Relaxed structures: BaCo2As2

Films of BaCo2As2 with (101) faces were cut to different thicknesses. Each has the bulk's composition, and bare surfaces. Indices refer to the conventional cell of the ordered crystal (I4/mmm). The in-plane lattice was held at the bulk's, and all atoms relaxed.

BaCo2As2 (I4/mmm), spin-polarized, relaxed in PBE (VASP):
{"group": "I4/mmm", "cell": {"a": 3.989, "c": 12.581}, "sites": [["As", "4e", 0, 0, 0.346], ["Ba", "2a", 0, 0, 0], ["Co", "4d", 0, 0.5, 0.25]]}

The (101) surface of BaCo2As2 (I4/mmm), 3.8 Å film, spin-polarized, relaxed in PBE (VASP):
5
Lattice="3.9888 0 0 -1.9944 6.5992 0 0 0 15.6309" pbc="T T F"
As 1.994 1.192 6.424
Co 0 2.014 7.129
Ba 1.994 5.393 7.815
Co 1.994 2.174 8.502
As 0 2.996 9.207

The (101) surface of BaCo2As2 (I4/mmm), 7.6 Å film, spin-polarized, relaxed in PBE (VASP):
10
Lattice="3.9888 0 0 -1.9944 6.5992 0 0 0 19.4334" pbc="T T F"
As 1.994 1.885 6.568
Co 0 2.561 7.354
Ba 1.994 5.446 7.393
Co 1.994 1.986 8.938
As 0 3.085 9.53
As 0 6.496 9.904
Co 0 0.996 10.495
Ba 1.994 4.135 12.04
Co 1.994 0.421 12.079
As 0 1.097 12.866

The (101) surface of BaCo2As2 (I4/mmm), 11.4 Å film, spin-polarized, relaxed in PBE (VASP):
15
Lattice="3.9888 0 0 -1.9944 6.5992 0 0 0 23.2359" pbc="T T F"
As 1.994 1.405 6.509
Co 0 2.165 7.204
Ba 1.994 5.449 7.535
Co 1.994 1.821 8.879
As 0 2.999 9.258
As 1.994 0.006 10.274
Co 0 1.177 10.707
Ba 1.994 4.188 11.618
Co 1.994 0.6 12.529
As 0 1.77 12.962
As 0 5.377 13.978
Co 1.994 6.555 14.357
Ba 1.994 2.926 15.701
Co 0 6.21 16.032
As 0 0.372 16.727
